Relaxed structures: InCoTiS3

One point defect at a time was put into InCoTiS3: Co vacancy; In-on-Co antisite; S interstitial. The perfect cell has 36 atoms. Its lattice was held, and the atoms relaxed.

InCoTiS3 (P21/m), spin-polarized, relaxed in r2SCAN:
{"group": "P2_1/m", "cell": {"a": 8.2, "b": 3.497, "c": 9.132, "beta": 113.49}, "sites": [["Co", "2e", 0.0819, 0.25, 0.1066], ["In", "2e", 0.2482, 0.25, 0.7368], ["S", "2e", 0.1092, 0.25, 0.3618], ["S", "2e", 0.2171, 0.75, 0.0493], ["S", "2e", 0.4677, 0.75, 0.6345], ["Ti", "2e", 0.3025, 0.75, 0.3354]]}

A neutral Co vacancy in InCoTiS3 (P21/m), 36-atom cell, spin-polarized, relaxed in r2SCAN:
35
Lattice="-8.1993 0 0.0568 3.5823 0 -8.3998 0 -10.4919 0" pbc="T T T"
S -3.037 -2.623 -7.958
S -3.013 -9.669 -7.931
S -3.013 -6.068 -7.931
Co -4.3 -4.327 -7.451
Co -4.3 -0.919 -7.451
In 0.648 -9.575 -6.247
In 0.648 -6.163 -6.247
In 0.657 -2.623 -6.081
Ti -3.35 -9.647 -5.579
Ti -3.35 -6.091 -5.579
Ti -3.308 -2.623 -5.508
S -5.003 -7.869 -5.378
S -1.597 -7.869 -5.328
S -5.002 -4.358 -5.318
S -1.539 -4.364 -5.308
S -5.002 -0.888 -5.318
S -1.539 -0.882 -5.308
S -3.067 -9.648 -3.066
S -3.067 -6.09 -3.066
S 0.366 -9.613 -2.993
S 0.366 -6.125 -2.993
S -3.068 -2.623 -3.01
S 0.396 -2.623 -3.006
Ti -1.337 -7.869 -2.788
Ti -1.287 -4.355 -2.805
Ti -1.287 -0.891 -2.805
In -5.268 -7.869 -2.543
In -5.241 -4.432 -1.978
In -5.241 -0.814 -1.978
Co -0.304 -2.623 -0.868
Co -0.274 -9.533 -0.817
Co -0.274 -6.205 -0.817
S -1.718 -7.869 -0.48
S -1.556 -4.38 -0.391
S -1.556 -0.866 -0.391

A neutral Co vacancy in InCoTiS3 (P21/m), 36-atom cell, spin-polarized, relaxed in PBEsol:
35
Lattice="-8.1329 0 -0.0959 3.3998 0 -7.9671 0 -10.248 0" pbc="T T T"
S -3.159 -9.426 -7.796
S -3.159 -5.946 -7.796
S -3.211 -2.562 -7.754
Co -4.394 -4.28 -7.215
Co -4.394 -0.844 -7.215
In 0.741 -9.356 -5.892
In 0.741 -6.016 -5.892
In 0.675 -2.562 -5.836
Ti -3.352 -9.414 -5.389
Ti -3.352 -5.958 -5.389
Ti -3.357 -2.562 -5.319
S -5.027 -7.686 -5.205
S -1.608 -7.686 -5.211
S -1.572 -4.268 -5.204
S -1.572 -0.856 -5.204
S -5.04 -4.267 -5.108
S -5.04 -0.857 -5.108
S -3.156 -9.407 -2.898
S 0.309 -9.384 -2.906
S -3.156 -5.965 -2.898
S 0.309 -5.988 -2.906
S 0.31 -2.562 -2.921
S -3.154 -2.562 -2.841
Ti -1.404 -7.686 -2.686
Ti -1.386 -4.277 -2.729
Ti -1.386 -0.847 -2.729
In -5.416 -7.686 -2.396
In -5.409 -4.305 -2.076
In -5.409 -0.819 -2.076
Co -0.348 -9.346 -0.793
Co -0.348 -6.026 -0.793
Co -0.364 -2.562 -0.829
S -1.626 -7.686 -0.334
S -1.544 -4.3 -0.287
S -1.544 -0.824 -0.287

A neutral In-on-Co antisite in InCoTiS3 (P21/m), 36-atom cell, spin-polarized, relaxed in r2SCAN:
36
Lattice="-8.1993 0 0.0568 3.5823 0 -8.3998 0 -10.4919 0" pbc="T T T"
S -2.919 -9.837 -7.931
S -2.919 -5.901 -7.931
S -2.986 -2.623 -7.948
In -4.33 -7.869 -7.584
Co -4.391 -4.257 -7.404
Co -4.391 -0.989 -7.404
In 0.803 -2.623 -6.332
In 0.596 -9.597 -6.14
In 0.596 -6.141 -6.14
Ti -3.328 -2.623 -5.556
Ti -3.237 -9.852 -5.45
Ti -3.237 -5.886 -5.45
S -1.61 -7.869 -5.347
S -5.035 -4.341 -5.254
S -1.499 -4.311 -5.31
S -5.035 -0.905 -5.254
S -1.499 -0.935 -5.31
S -4.968 -7.869 -5.249
S -3.058 -9.644 -3.035
S 0.409 -9.627 -3.047
S -3.058 -6.094 -3.035
S 0.409 -6.111 -3.047
S -3.066 -2.623 -3.042
S 0.391 -2.623 -3.017
Ti -1.234 -7.869 -2.879
Ti -1.314 -4.329 -2.778
Ti -1.314 -0.917 -2.778
In -5.199 -7.869 -2.179
In -5.283 -4.344 -2.133
In -5.283 -0.902 -2.133
Co -0.315 -9.798 -0.925
Co -0.315 -5.94 -0.925
Co -0.303 -2.623 -0.88
S -1.787 -7.869 -0.595
S -1.698 -4.327 -0.376
S -1.698 -0.919 -0.376

A neutral In-on-Co antisite in InCoTiS3 (P21/m), 36-atom cell, spin-polarized, relaxed in PBEsol:
36
Lattice="-8.1329 0 -0.0959 3.3998 0 -7.9671 0 -10.248 0" pbc="T T T"
S -3.04 -9.627 -7.805
S -3.04 -5.745 -7.805
S -3.241 -2.562 -7.732
In -4.501 -7.686 -7.199
Co -4.451 -4.255 -7.172
Co -4.451 -0.869 -7.172
In 0.637 -9.378 -5.882
In 0.637 -5.994 -5.882
In 0.791 -2.562 -5.94
Ti -3.262 -9.584 -5.262
S -1.655 -7.686 -5.274
Ti -3.262 -5.788 -5.262
Ti -3.384 -2.562 -5.323
S -1.532 -4.2 -5.217
S -1.532 -0.924 -5.217
S -5.082 -4.253 -5.069
S -5.082 -0.871 -5.069
S -5.025 -7.686 -4.872
S 0.355 -9.395 -2.95
S 0.355 -5.977 -2.95
S -3.141 -9.44 -2.873
S -3.141 -5.932 -2.873
S -3.13 -2.562 -2.857
S 0.338 -2.562 -2.945
Ti -1.332 -7.686 -2.824
Ti -1.362 -4.259 -2.736
Ti -1.362 -0.865 -2.736
In -5.409 -4.236 -2.198
In -5.409 -0.888 -2.198
In -5.363 -7.686 -2.016
Co -0.375 -9.393 -0.876
Co -0.375 -5.979 -0.876
Co -0.36 -2.562 -0.855
S -1.856 -7.686 -0.576
S -1.577 -4.272 -0.319
S -1.577 -0.852 -0.319

A neutral S interstitial in InCoTiS3 (P21/m), 36-atom cell, spin-polarized, relaxed in r2SCAN:
37
Lattice="-8.1993 0 0.0568 3.5823 0 -8.3998 0 -10.4919 0" pbc="T T T"
S -2.949 -9.615 -7.963
S -2.949 -6.1 -7.963
S -3.112 -2.612 -7.866
Co -4.266 -7.858 -7.474
Co -4.275 -4.384 -7.472
Co -4.275 -0.839 -7.472
In 0.659 -9.628 -6.177
In 0.66 -6.087 -6.176
In 0.522 -2.612 -6.246
Ti -3.286 -9.601 -5.56
Ti -3.286 -6.115 -5.56
Ti -3.329 -2.612 -5.448
S -4.968 -7.858 -5.335
S -1.515 -7.858 -5.307
S -4.969 -4.379 -5.346
S -1.527 -4.344 -5.289
S -1.527 -0.879 -5.289
S -4.969 -0.845 -5.346
S -3.03 -9.605 -3.047
S 0.389 -9.607 -3.028
S -3.03 -6.11 -3.047
S 0.389 -6.108 -3.028
S -3.076 -2.612 -3.012
S 0.405 -2.612 -2.971
Ti -1.267 -7.858 -2.785
Ti -1.268 -4.365 -2.78
Ti -1.268 -0.858 -2.78
In -5.251 -4.413 -2.323
In -5.252 -0.811 -2.324
In -5.213 -7.858 -2.148
Co -0.264 -9.626 -0.871
Co -0.263 -6.089 -0.871
Co -0.265 -2.612 -0.832
S -1.586 -7.858 -0.394
S -1.567 -4.348 -0.373
S -1.567 -0.876 -0.373
S -4.733 -2.612 -0.14

A neutral S interstitial in InCoTiS3 (P21/m), 36-atom cell, spin-polarized, relaxed in PBEsol:
37
Lattice="-8.1329 0 -0.0959 3.3998 0 -7.9671 0 -10.248 0" pbc="T T T"
S -3.137 -9.386 -7.76
S -3.137 -5.964 -7.76
S -3.282 -2.551 -7.557
Co -4.338 -7.675 -7.224
Co -4.371 -4.301 -7.203
Co -4.371 -0.801 -7.203
In 0.486 -2.551 -6.078
In 0.702 -9.401 -5.896
In 0.702 -5.949 -5.895
Ti -3.321 -9.373 -5.33
Ti -3.321 -5.976 -5.33
S -1.543 -7.675 -5.204
S -1.566 -4.251 -5.179
Ti -3.37 -2.551 -5.206
S -1.566 -0.851 -5.179
S -5.018 -7.675 -5.123
S -5.031 -4.279 -5.126
S -5.031 -0.823 -5.126
S -3.117 -9.389 -2.858
S 0.321 -9.377 -2.95
S -3.117 -5.961 -2.858
S 0.321 -5.973 -2.95
S 0.376 -2.551 -2.908
S -3.098 -2.551 -2.816
Ti -1.356 -7.675 -2.728
Ti -1.325 -4.254 -2.717
Ti -1.326 -0.848 -2.717
In -5.408 -4.364 -2.322
In -5.408 -0.737 -2.323
In -5.363 -7.675 -2.156
Co -0.309 -9.377 -0.845
Co -0.309 -5.973 -0.845
Co -0.261 -2.551 -0.81
S -4.741 -2.55 -0.356
S -1.499 -7.675 -0.3
S -1.502 -4.261 -0.301
S -1.502 -0.841 -0.301
